Relaxed structures: Li8TiO6

One point defect at a time was put into Li8TiO6: Li vacancy (5-fold site); O interstitial; F interstitial. The perfect cell has 30 atoms. Its lattice was held, and the atoms relaxed.

A neutral Li vacancy (5-fold site) in Li8TiO6 (P63cm), 30-atom cell, spin-polarized, relaxed in PBEsol (VASP):
29
Lattice="2.762 4.7839 0 2.762 -4.7839 0 0 0 -10.7519" pbc="T T T"
O 4.638 -1.453 -10.248
O 1.701 0.041 -10.248
O 1.894 -3.28 -10.138
Li 2.723 -1.589 -9.852
Li 2.776 1.631 -9.852
Li 1.896 -3.285 -8.266
Li 4.643 -1.478 -8.311
Li 1.721 0.024 -8.311
O 2.756 -1.575 -7.698
O 2.748 1.61 -7.698
O 0.005 -0.008 -7.167
Li 3.852 -2.866 -6.75
Li 1.095 -1.896 -6.757
Li 3.318 0.015 -6.75
Ti 0.012 -0.021 -5.324
O 3.612 -3.279 -4.841
O 0.881 -1.526 -4.822
O 3.795 0.016 -4.841
Li 2.786 -1.564 -4.418
Li 2.724 1.589 -4.418
Li 3.494 -3.327 -2.866
Li 3.897 0.094 -2.866
Li 0.974 -1.687 -2.771
O 2.876 -1.536 -2.413
O 2.655 1.525 -2.413
O 0.07 -0.122 -1.878
Li 2.169 -0.054 -1.401
Li 1.724 2.879 -1.401
Ti 2.724 -4.718 -0.032

A neutral O interstitial in Li8TiO6 (P63cm), 30-atom cell, relaxed in PBEsol (VASP):
31
Lattice="2.762 4.7839 0 2.762 -4.7839 0 0 0 -10.7519" pbc="T T T"
Ti 2.771 -4.673 -10.722
O 1.956 -3.142 -10.249
O 4.601 -1.335 -10.187
O 1.718 0.011 -10.152
Li 2.768 1.693 -10.072
Li 2.773 -1.521 -9.65
Li 1.768 0.126 -8.275
Li 4.624 1.549 -8.311
Li 1.963 3.318 -8.288
O 2.793 -1.538 -7.723
O 2.791 1.662 -7.657
O 2.79 -4.708 -7.264
Li 3.859 -2.807 -6.807
Li 1.165 -1.831 -6.823
Li 3.362 0.024 -6.818
Ti 0.036 0.044 -5.432
O 0.944 -1.436 -4.945
O 3.826 -0.009 -4.935
O 0.891 1.534 -4.885
Li 2.802 1.637 -4.73
Li 2.813 -1.595 -4.469
Li 0.972 -1.284 -3.017
Li 3.82 0.006 -3.006
Li 1.001 1.55 -2.877
O 3.032 1.768 -2.83
O 2.811 -1.543 -2.406
O 5.481 0.005 -1.822
Li 1.699 -2.861 -1.495
O 2.51 1.489 -1.46
Li 4.351 -1.698 -1.32
Li 2.272 -0.283 -1.177

A neutral F interstitial in Li8TiO6 (P63cm), 30-atom cell, spin-polarized, relaxed in PBEsol (VASP):
31
Lattice="2.762 4.7839 0 2.762 -4.7839 0 0 0 -10.7519" pbc="T T T"
O 1.958 -3.15 -10.36
O 4.663 -1.219 -10.337
O 1.704 -0.231 -9.991
Li 2.743 1.731 -10.007
Li 2.902 -1.626 -9.621
Li 1.889 -3.258 -8.384
Li 2.072 3.431 -8.379
Li 1.796 0.121 -8.224
O 2.829 1.699 -7.75
O 2.851 -1.525 -7.726
O 2.804 -4.658 -7.245
Li 1.205 -1.824 -6.838
Li 3.417 0.062 -6.837
Li 1.161 2.011 -6.846
Ti 2.804 -4.684 -5.416
O 0.965 -1.38 -4.968
O 3.814 0.069 -4.934
O 0.938 1.573 -4.885
Li 2.839 1.736 -4.7
Li 2.829 -1.577 -4.495
Li 0.976 -1.173 -3.014
Li 3.641 0.024 -3.023
Li 0.861 1.488 -2.861
F 2.934 1.923 -2.834
O 2.763 -1.574 -2.413
O 5.226 0.042 -2.03
Li 4.378 1.941 -1.562
Li 1.731 2.925 -1.427
Li 2.765 -0.483 -0.852
O 1.831 1.083 -0.883
Ti 0.148 0.22 -0.209
